Relaxed structures: CdP2

In CdP2, a fraction x of the P atoms was replaced by As. Every composition used one cell of 12 atoms with 8 of these sites, and the atoms and the lattice relaxed.

Cd4As3P5 (P1), relaxed in PBEsol (VASP):
12
Lattice="10.037 -0.0441 -0.0073 -0.0242 5.4958 -0.0007 -0.0039 -0.0007 5.3142" pbc="T T T"
Cd 1.476 4.986 0.078
P 3.787 0.277 0.848
As 8.739 2.339 0.853
P 4.935 4.214 1.812
P 9.959 4.003 1.86
Cd 3.516 2.158 2.555
Cd 8.522 0.449 2.716
P 6.209 5.091 3.407
As 1.276 3.108 3.516
As 5.076 1.261 4.483
P 0.047 1.439 4.515
Cd 6.511 3.379 5.275

Cd4As3P5 (P1), relaxed in r2SCAN (VASP):
12
Lattice="10.0998 -0.0464 -0.0051 -0.0254 5.5338 -0.0008 -0.0028 -0.0008 5.3473" pbc="T T T"
Cd 1.483 5.021 0.078
P 3.826 0.266 0.849
As 8.806 2.367 0.857
P 4.966 4.257 1.83
P 10.021 4.013 1.881
Cd 3.538 2.169 2.571
Cd 8.578 0.453 2.736
P 6.233 5.136 3.424
As 1.271 3.119 3.533
As 5.108 1.253 4.516
P 0.048 1.469 4.552
Cd 6.552 3.398 5.305

Cd4As5P3 (P1), relaxed in PBEsol (VASP):
12
Lattice="10.1882 0.0006 -0.0004 0.0003 5.5592 -0.0001 -0.0002 -0.0002 5.4114" pbc="T T T"
Cd 6.524 3.314 0.019
Cd 1.524 4.948 0.046
As 3.814 0.377 0.85
As 8.853 2.458 0.89
P 10.129 4.107 1.86
P 5.036 4.271 1.866
Cd 8.685 0.527 2.68
Cd 3.653 2.261 2.717
As 1.32 3.179 3.512
As 6.38 5.187 3.552
P 5.151 1.297 4.563
As 0.062 1.431 4.581

Cd4As5P3 (P1), relaxed in r2SCAN (VASP):
12
Lattice="10.2511 -0.0012 0.0011 -0.0007 5.5951 -0.0003 0.0005 -0.0003 5.4424" pbc="T T T"
Cd 6.566 3.337 0.018
Cd 1.529 4.982 0.044
As 3.85 0.365 0.85
As 8.922 2.485 0.892
P 10.191 4.115 1.88
P 5.066 4.312 1.883
Cd 8.742 0.532 2.696
Cd 3.675 2.271 2.733
As 1.314 3.188 3.528
As 6.405 5.23 3.567
P 5.184 1.287 4.597
As 0.062 1.458 4.613

Cd4As7P (P1), relaxed in PBEsol (VASP):
12
Lattice="10.2692 0.0033 0.0016 0.0018 5.631 -0.0008 0.0009 -0.0007 5.5036" pbc="T T T"
As 3.836 0.43 0.833
As 8.915 2.45 0.873
As 10.211 4.209 1.894
As 5.074 4.284 1.898
Cd 8.703 0.625 2.759
Cd 3.637 2.207 2.796
As 1.351 3.188 3.627
As 6.45 5.282 3.669
P 5.195 1.328 4.638
As 0.064 1.433 4.654
Cd 6.615 3.341 5.473
Cd 1.582 5.026 5.5

Cd4As7P (P1), relaxed in r2SCAN (VASP):
12
Lattice="10.3277 0.0008 -0.0002 0.0005 5.6676 -0.0009 -0.0001 -0.0007 5.5346" pbc="T T T"
As 3.87 0.42 0.83
As 8.98 2.473 0.871
As 10.268 4.215 1.91
As 5.101 4.328 1.914
Cd 8.756 0.626 2.77
Cd 3.658 2.22 2.807
As 1.344 3.195 3.643
As 6.472 5.329 3.684
P 5.224 1.321 4.67
As 0.062 1.457 4.685
Cd 6.652 3.367 5.505
Cd 1.583 5.056 5.53
